Relaxed structures: Sb2STe2

One point defect at a time was put into Sb2STe2: S-on-Sb antisite (next to 2 S and 4 Te); Te vacancy (site 1 of 3). The perfect cell has 30 atoms. Its lattice was held, and the atoms relaxed.

Sb2STe2 (P-1), relaxed in r2SCAN+D3(BJ) (VASP):
{"group": "P-1", "cell": {"a": 4.154, "b": 7.131, "c": 10.304, "alpha": 100.71, "beta": 90.0, "gamma": 90.0}, "sites": [["S", "2i", 0.5, 0.2581, 0.3282], ["Sb", "2i", 0.002, 0.6192, 0.8024], ["Sb", "2i", 0.4994, 0.8985, 0.2061], ["Te", "1a", 0, 0, 0], ["Te", "1e", 0.5, 0.5, 0], ["Te", "2i", 0.0003, 0.2299, 0.6229]]}

Sb2STe2 (P-1), relaxed in rev-vdW-DF2 (VASP):
{"group": "P-1", "cell": {"a": 4.184, "b": 7.187, "c": 10.186, "alpha": 101.31, "beta": 90.0, "gamma": 90.0}, "sites": [["S", "2i", 0.4996, 0.2643, 0.337], ["Sb", "2i", 0.0014, 0.6165, 0.7975], ["Sb", "2i", 0.4994, 0.9005, 0.2096], ["Te", "1a", 0, 0, 0], ["Te", "1e", 0.5, 0.5, 0], ["Te", "2i", 0.0002, 0.2249, 0.6145]]}

A neutral S-on-Sb antisite (next to 2 S and 4 Te) in Sb2STe2 (P-1), 30-atom cell, relaxed in r2SCAN+D3(BJ) (VASP):
30
Lattice="7.1293 -4.1536 0.1687 -2.1534 4.1536 10.076 -7.1293 -8.3073 -0.1687" pbc="T T T"
Te -0.019 -8.385 0.006
Te 0.038 -4.161 0.037
Te -3.578 -6.232 0.058
Te 3.568 -6.345 0.189
Sb -4.999 -8.305 1.767
Sb 2.362 -8.162 2.003
Sb -1.286 -6.265 1.99
Sb 2.283 -4.187 2.079
Sb -1.123 -2.084 2.119
Sb -1.163 -10.463 2.269
S -6.059 -6.603 3.263
S 1.264 -6.058 3.352
S 1.114 -2.168 3.374
Te -2.418 -4.14 3.725
Te -2.388 -8.337 3.807
Te 4.762 -4.226 4.061
Te -6.808 -4.169 6.088
Te 0.382 -4.107 6.301
S -3.128 -5.891 6.541
Te 0.446 -0.036 6.536
S -3.114 -1.976 6.674
S 3.855 -2.246 6.86
Sb -1.031 -6.165 7.868
Sb -4.361 -4.159 7.877
Sb -4.363 0.01 7.899
Sb -1.164 2.149 8.045
Sb -0.984 -2.136 8.152
S 2.054 0.239 8.317
Te -5.637 -6.248 9.71
Te 4.911 0.017 10.179

A neutral S-on-Sb antisite (next to 2 S and 4 Te) in Sb2STe2 (P-1), 30-atom cell, relaxed in rev-vdW-DF2 (VASP):
30
Lattice="7.1858 -4.1835 0.1455 -2.2002 4.1835 9.9458 -7.1858 -8.367 -0.1455" pbc="T T T"
Te -0.018 -8.445 0.02
Te -3.587 -6.282 0.026
Te 0.045 -4.193 0.04
Te 3.607 -6.381 0.167
Sb -5.03 -8.358 1.815
Sb 2.386 -8.269 1.986
Sb -1.258 -6.301 2.039
Sb 2.304 -4.225 2.074
Sb -1.13 -2.092 2.125
Sb -1.177 -10.529 2.238
S -6.078 -6.572 3.29
S 1.253 -6.143 3.378
S 1.159 -2.155 3.395
Te -2.454 -8.397 3.832
Te -2.414 -4.165 3.782
Te -2.349 -0.074 3.937
Te -6.908 -4.188 5.938
Te 0.336 -4.141 6.139
S -3.216 -5.97 6.398
Te 0.427 -0.038 6.367
S -3.206 -2.007 6.522
S 3.83 -2.23 6.678
Sb -4.444 -4.18 7.734
Sb -1.08 -6.22 7.761
Sb -4.455 0.018 7.785
Sb -1.197 2.161 7.879
Sb -1.015 -2.152 8.003
S 2.09 0.222 8.177
Te -5.717 -6.305 9.625
Te 4.9 0.016 10.019

A neutral Te vacancy (site 1 of 3) in Sb2STe2 (P-1), 30-atom cell, relaxed in r2SCAN+D3(BJ) (VASP):
29
Lattice="7.1293 -4.1536 0.1687 -2.1534 4.1536 10.076 -7.1293 -8.3073 -0.1687" pbc="T T T"
Te -3.57 -10.365 -0.039
Te 0.072 -8.328 0.008
Te 7.016 -4.065 0.278
Sb -5.014 -8.531 1.711
Sb 2.392 -4.279 1.956
Sb -4.74 -4.198 2.05
Sb -1.063 -6.604 2.101
Sb -1.122 -9.867 2.23
Sb -1.247 -2.105 2.203
S 1.165 -6.369 3.345
S -6.071 -6.029 3.251
S 1.061 -2 3.343
Te -2.419 -4.232 3.862
Te 4.608 -4.102 3.889
Te -6.824 -4.161 6.167
Te 0.291 -4.13 6.299
Te 0.226 0.07 6.334
S -3.231 -6.393 6.529
S -3.302 -2.055 6.719
S 3.937 -1.895 6.822
Sb -0.983 -6.279 7.875
Sb 2.737 -0.004 7.921
Sb -4.468 -4.094 8.004
Sb -4.44 -0.157 7.996
Sb -0.899 -2.005 8.089
Sb -1.08 2.128 8.203
Te -5.686 -2.115 9.84
Te -2.209 -0.004 10.072
Te 1.431 -2.058 10.152

A neutral Te vacancy (site 1 of 3) in Sb2STe2 (P-1), 30-atom cell, relaxed in rev-vdW-DF2 (VASP):
29
Lattice="7.1858 -4.1835 0.1455 -2.2002 4.1835 9.9458 -7.1858 -8.367 -0.1455" pbc="T T T"
Te -3.572 -10.445 -0.035
Te -0.085 -12.46 0.116
Te 3.602 -6.265 0.09
Te -0.048 -4.237 0.067
Sb -4.987 -8.41 1.79
Sb 2.347 -4.16 2.038
Sb 2.365 -8.39 2.082
Sb -1.107 -6.552 2.112
Sb -1.234 -2.108 2.128
Sb -1.195 -10.117 2.223
S -6.087 -6.233 3.21
S 1.152 -2.036 3.346
S 1.157 -6.387 3.367
Te -2.424 -4.29 3.802
Te 4.723 -4.079 3.927
Te -6.941 -4.252 6.031
Te 0.287 -4.177 6.138
Te 0.206 0.051 6.172
S -3.311 -6.39 6.474
S -3.35 -2.071 6.549
S 3.882 -1.987 6.714
Sb -0.97 -6.323 7.818
Sb -4.495 -4.175 7.83
Sb -1.022 -2.071 7.893
Sb -4.512 -0.009 7.863
Sb 2.667 0.009 7.87
Sb -1.079 2.125 8.064
Te -5.743 -2.119 9.773
Te -2.154 -4.222 9.914
